Orthorhombic Cd2Sn2STe3 from first principles

Cd2Sn2STe3 was built from Pb2Sn2STe3 (Pmmm; itself made from PbSnTe2 by substitution) by replacing Pb by Ge, then replacing Ge by Cd.

We optimised the atoms and lattice with plane-wave PBEsol in GPAW, keeping the symmetry. For comparison we relaxed it with the machine-learned potential PET-MAD-S 1.6.

Computing times, on virtual CPUs of a shared server
Method | k-points | One run
PBEsol (GPAW) | 8×6×4 | 2.3 min on 6 CPUs
PET-MAD-S 1.6 | n/a | under 1 s on 1 CPU
One run is the wall time to compute the 8-atom cell from scratch, at fixed geometry with those k-points, plus any analysis of its bands, orbitals and charges, which differs between methods.

A machine-learned potential finds that this structure, once disturbed, distorts and gains at least 34 meV per atom. The density of states is a broadened average over interpolated bands, and can be 20% or more from the value at the Fermi level itself. The formation energy's elemental references include the S8 molecule.

Method | Formation energy (eV/atom) | Volume per atom (Å³) | Bulk modulus (GPa) | Density of states at E_F (states/eV per atom)
PBEsol | −0.309 | 26.91 | n/a | 0.22
PET-MAD-S 1.6 | −0.380 | 28.23 | 49 | n/a

It has no band gap in PBEsol, and the states at the Fermi level are mainly Te p and Sn s.

At 0 K, PET-MAD-S 1.6 finds it unstable, with imaginary vibration at the zone centre (down to 73i cm⁻¹).

data_Cd2Sn2STe3
_symmetry_space_group_name_H-M 'Pmmm'
_symmetry_Int_Tables_number 47
_cell_length_a 4.197
_cell_length_b 6.085
_cell_length_c 8.43
_cell_angle_alpha 90
_cell_angle_beta 90
_cell_angle_gamma 90
loop_
_atom_site_label
_atom_site_fract_x
_atom_site_fract_y
_atom_site_fract_z
S1 0 0.5 0.5
Sn1 0.5 0.5 0.274
Te1 0 0.5 0
Te2 0.5 0 0.2557
Cd1 0 0 0
Cd2 0 0 0.5